Computed properties of Nb8BC3 (C2/m)

This crystal was built from Cr2C (Pnnm) by replacing Cr by Nb, then replacing 25% of the C by B in an ordered pattern.

Structure relaxed by r2SCAN in the program VASP. Relaxed separately: PBEsol (VASP) and the machine-learned potential MACE-MPA-0.

Computing times, on virtual CPUs of a shared Intel Xeon server
Method | k-points | One run
r2SCAN (VASP) | 7×7×7 | not given
r2SCAN (GPAW) | 7×7×7 | 12 min on 8 CPUs
PBEsol (VASP) | 7×7×7 | not given
MACE-MPA-0 | n/a | under 1 s on 1 CPU
PBEsol+DMFT (w2dynamics) | 6×6×6 | not given
One run is the wall time to compute the 12-atom cell from scratch, at fixed geometry with those k-points, plus any analysis of its bands, orbitals and charges, which differs between methods. DMFT's k-points and times are for primitive cells, which can have fewer atoms, and one run covers its bands and all the iterations of its loop.

The formation energy's elemental references include diamond-cubic C. The density of states is a broadened average over interpolated bands, and can be 20% or more from the value at the Fermi level itself.

{"space_group": "C2/m (No. 12)", "abc_angstrom": [9.929, 6.208, 7.428], "angles": [90, 131.85, 90], "sites": [["B", "2a", 0, 0, 0], ["C", "2b", 0, 0.5, 0], ["C", "4h", 0, 0.2532, 0.5], ["Nb", "4i", 0.0519, 0, 0.35], ["Nb", "4i", 0.5525, 0, 0.3466], ["Nb", "8j", 0.2081, 0.2554, 0.1541]]}

Formation energy (eV/atom): r2SCAN gives −0.552, PBEsol gives −0.500, MACE-MPA-0 gives −0.462
Volume per atom (Å³): r2SCAN gives 14.21, PBEsol gives 13.87, MACE-MPA-0 gives 14.17
Bulk modulus (GPa): MACE-MPA-0 gives 237
Density of states within 0.4 eV of E_F (states/eV per atom): r2SCAN gives 0.51, PBEsol gives 0.55

It has no band gap in r2SCAN, and the states at the Fermi level are mainly Nb d. Dynamical mean-field theory (PBEsol+DMFT in w2dynamics; U = 3 eV and J = 0.48 eV on Nb d) describes the paramagnet at 600 K. Such results depend on U and J. The paramagnet is a Fermi liquid. It has a mass enhancement of 1.1 and no large unscreened d moment.

At 0 K, MACE-MPA-0 finds no imaginary vibration at the zone centre. Its r2SCAN energy of mixing from Nb2C and Nb2B in the Pnnm structure is −6 meV/atom.